Relaxed structures: In2O3

One point defect at a time was put into In2O3: O vacancy (site 1 of 2); Li interstitial. The perfect cell has 40 atoms. Its lattice was held, and the atoms relaxed.

In2O3 (Pbcn), relaxed in r2SCAN+rVV10:
{"group": "Pbcn", "cell": {"a": 7.949, "b": 5.502, "c": 5.596}, "sites": [["In", "8d", 0.1149, 0.2475, 0.529], ["O", "4c", 0, 0.043, 0.25], ["O", "8d", 0.1506, 0.3903, 0.8954]]}

A neutral O vacancy (site 1 of 2) in In2O3 (Pbcn), 40-atom cell, relaxed in r2SCAN:
39
Lattice="0 5.5162 5.611 0 -5.5162 5.611 7.9747 0 0" pbc="T T T"
O 7.969 0.265 1.433
O 1.196 -2.14 2.225
O 2.855 0.606 2.213
In 7.051 -1.359 2.641
In 5.054 1.485 2.668
In 3.099 -1.387 2.952
In 1.039 1.314 2.98
O 5.197 -0.583 3.388
O 3.99 -2.984 4.2
O 7.941 -0.162 4.199
O 3.962 2.531 4.209
O 1.205 -3.371 5.023
O 2.747 -0.589 5.003
O 1.168 2.154 5.025
O 2.77 4.922 5.027
In 7.059 -4.154 5.435
In 4.893 -1.382 5.437
In 4.883 4.139 5.45
In 7.074 1.34 5.524
In 3.096 -4.114 5.781
In 0.898 -1.375 5.77
In 3.069 1.395 5.776
In 0.909 4.166 5.777
O 6.781 -2.143 6.13
O 5.198 -4.902 6.186
O 5.176 0.608 6.198
O 6.769 3.359 6.171
O 3.967 -2.496 6.998
O 7.957 0.177 7.047
O 3.992 2.989 7.009
O 2.766 0.605 7.821
O 1.174 -2.204 7.852
In 7.019 -1.5 8.29
In 4.897 1.385 8.26
In 3.057 -1.388 8.575
In 0.9 1.351 8.583
O 5.162 -0.604 9.005
O 6.778 2.153 8.974
O 7.948 -0.257 9.817

A neutral O vacancy (site 1 of 2) in In2O3 (Pbcn), 40-atom cell, relaxed in PBEsol:
39
Lattice="0 5.5216 5.609 0 -5.5216 5.609 7.9709 0 0" pbc="T T T"
O 7.964 0.263 1.435
O 1.192 -2.138 2.225
O 2.861 0.609 2.214
In 7.045 -1.361 2.642
In 5.028 1.471 2.661
In 3.094 -1.392 2.949
In 1.04 1.317 2.977
O 5.192 -0.587 3.389
O 3.988 -2.984 4.198
O 7.936 -0.159 4.197
O 3.971 2.535 4.206
O 1.2 -3.374 5.023
O 2.752 -0.592 5.002
O 1.167 2.154 5.021
O 2.774 4.921 5.025
In 7.054 -4.156 5.438
In 4.891 -1.385 5.44
In 4.887 4.141 5.448
In 7.067 1.342 5.521
In 3.088 -4.122 5.77
In 0.903 -1.375 5.763
In 3.067 1.396 5.772
In 0.91 4.168 5.772
O 6.778 -2.145 6.142
O 5.191 -4.906 6.182
O 5.17 0.608 6.197
O 6.773 3.364 6.166
O 3.962 -2.507 6.997
O 7.956 0.178 7.044
O 3.993 2.987 7.006
O 2.77 0.608 7.821
O 1.164 -2.202 7.852
In 7.021 -1.478 8.281
In 4.898 1.384 8.26
In 3.052 -1.389 8.571
In 0.905 1.359 8.578
O 5.16 -0.613 8.997
O 6.778 2.154 8.973
O 7.947 -0.248 9.815

A neutral O vacancy (site 1 of 2) in In2O3 (Pbcn), 40-atom cell, relaxed in r2SCAN+rVV10:
39
Lattice="0 5.502 5.5957 0 -5.502 5.5957 7.9489 0 0" pbc="T T T"
O 7.944 0.266 1.429
O 1.191 -2.134 2.218
O 2.848 0.606 2.207
In 7.025 -1.356 2.633
In 5.05 1.485 2.663
In 3.087 -1.383 2.946
In 1.036 1.31 2.973
O 5.179 -0.58 3.38
O 3.978 -2.978 4.189
O 7.915 -0.165 4.186
O 3.948 2.523 4.197
O 1.201 -3.363 5.008
O 2.739 -0.588 4.989
O 1.163 2.15 5.009
O 2.763 4.91 5.012
In 7.035 -4.144 5.418
In 4.879 -1.379 5.422
In 4.868 4.129 5.435
In 7.046 1.339 5.501
In 3.084 -4.102 5.768
In 0.896 -1.371 5.755
In 3.056 1.392 5.76
In 0.909 4.156 5.763
O 6.759 -2.138 6.116
O 5.181 -4.888 6.174
O 5.156 0.608 6.18
O 6.748 3.352 6.155
O 3.957 -2.488 6.982
O 7.927 0.178 7.026
O 3.979 2.982 6.99
O 1.169 -2.199 7.828
O 2.758 0.603 7.798
In 4.884 1.38 8.236
In 6.995 -1.501 8.269
In 3.044 -1.385 8.553
In 0.899 1.346 8.558
O 5.147 -0.603 8.982
O 6.757 2.147 8.951
O 7.922 -0.26 9.789

A neutral Li interstitial in In2O3 (Pbcn), 40-atom cell, relaxed in r2SCAN:
41
Lattice="0 5.5162 5.611 0 -5.5162 5.611 7.9747 0 0" pbc="T T T"
O 7.956 0.215 1.392
O 1.198 -2.167 2.215
O 2.774 0.677 2.225
In 7.065 -1.369 2.619
In 4.911 1.454 2.605
In 3.043 -1.338 2.909
In 0.856 1.32 2.971
O 5.173 -0.598 3.282
O 6.784 -3.329 3.425
O 6.76 2.155 3.409
O 3.907 -2.982 4.187
O 7.929 -0.245 4.213
O 4.015 2.527 4.229
O 1.198 -3.363 5.012
O 2.791 -0.595 4.975
O 1.237 2.183 4.971
O 2.781 4.907 5.118
In 4.999 -1.482 5.235
In 7.093 -4.153 5.441
In 4.906 4.162 5.442
In 7.034 1.356 5.459
In 0.934 -1.354 5.745
In 3.047 -4.081 5.804
In 3.075 1.373 5.764
In 0.883 4.135 5.799
O 5.174 -4.848 6.164
O 6.769 -2.153 6.189
O 5.18 0.516 6.2
O 6.754 3.351 6.19
O 3.961 -2.393 7.037
O 0.038 0.257 7.002
O 3.98 2.969 7.005
Li 4.37 -0.637 7.368
O 1.109 -2.22 7.773
O 2.847 0.461 7.848
In 7.072 -1.358 8.25
In 4.934 1.501 8.302
In 0.98 1.351 8.571
In 2.777 -1.564 8.807
O 5.229 -0.551 8.991
O 0.063 -0.248 9.797

A neutral Li interstitial in In2O3 (Pbcn), 40-atom cell, relaxed in PBEsol:
41
Lattice="0 5.5216 5.609 0 -5.5216 5.609 7.9709 0 0" pbc="T T T"
O 7.952 0.211 1.392
O 1.194 -2.168 2.215
O 2.776 0.68 2.227
In 7.06 -1.372 2.62
In 4.911 1.458 2.605
In 3.039 -1.338 2.905
In 0.857 1.322 2.969
O 5.167 -0.599 3.274
O 6.785 -3.335 3.422
O 6.76 2.157 3.409
O 3.901 -2.981 4.184
O 7.925 -0.242 4.212
O 4.014 2.534 4.228
O 1.194 -3.368 5.01
O 2.797 -0.6 4.977
O 1.232 2.18 4.974
O 2.783 4.912 5.121
In 5.005 -1.485 5.227
In 7.088 -4.157 5.441
In 4.906 4.168 5.444
In 7.03 1.358 5.461
In 0.938 -1.355 5.741
In 3.043 -4.083 5.803
In 3.072 1.374 5.759
In 0.884 4.138 5.795
O 5.169 -4.851 6.16
O 6.771 -2.153 6.186
O 5.177 0.521 6.193
O 6.754 3.357 6.187
O 3.96 -2.403 7.034
O 0.037 0.251 7
O 3.978 2.968 7.002
Li 4.363 -0.639 7.357
O 1.105 -2.22 7.771
O 2.848 0.466 7.847
In 7.064 -1.358 8.25
In 4.933 1.501 8.302
In 0.984 1.352 8.565
In 2.773 -1.564 8.807
O 5.219 -0.554 8.99
O 0.063 -0.244 9.794

A neutral Li interstitial in In2O3 (Pbcn), 40-atom cell, relaxed in r2SCAN+rVV10:
41
Lattice="0 5.502 5.5957 0 -5.502 5.5957 7.9489 0 0" pbc="T T T"
O 7.93 0.216 1.389
O 1.193 -2.162 2.208
O 2.767 0.677 2.221
In 7.041 -1.366 2.612
In 4.898 1.451 2.597
In 3.032 -1.334 2.901
In 0.855 1.316 2.964
O 5.155 -0.596 3.271
O 6.764 -3.322 3.416
O 6.741 2.151 3.401
O 3.891 -2.977 4.173
O 7.903 -0.246 4.203
O 4.006 2.518 4.219
O 1.192 -3.354 4.997
O 2.786 -0.594 4.961
O 1.232 2.178 4.957
O 2.774 4.896 5.106
In 4.985 -1.479 5.219
In 7.069 -4.143 5.426
In 7.009 1.353 5.443
In 4.893 4.153 5.428
In 0.935 -1.35 5.731
In 3.062 1.37 5.75
In 3.034 -4.068 5.79
In 0.882 4.125 5.784
O 5.156 -4.834 6.146
O 6.748 -2.147 6.174
O 5.164 0.515 6.185
O 6.734 3.343 6.174
O 3.947 -2.386 7.017
O 0.038 0.258 6.983
O 3.966 2.963 6.985
Li 4.35 -0.635 7.345
O 1.105 -2.215 7.749
O 2.837 0.458 7.825
In 7.046 -1.354 8.226
In 4.921 1.496 8.277
In 0.981 1.347 8.549
In 2.767 -1.561 8.786
O 5.205 -0.551 8.968
O 0.063 -0.25 9.77
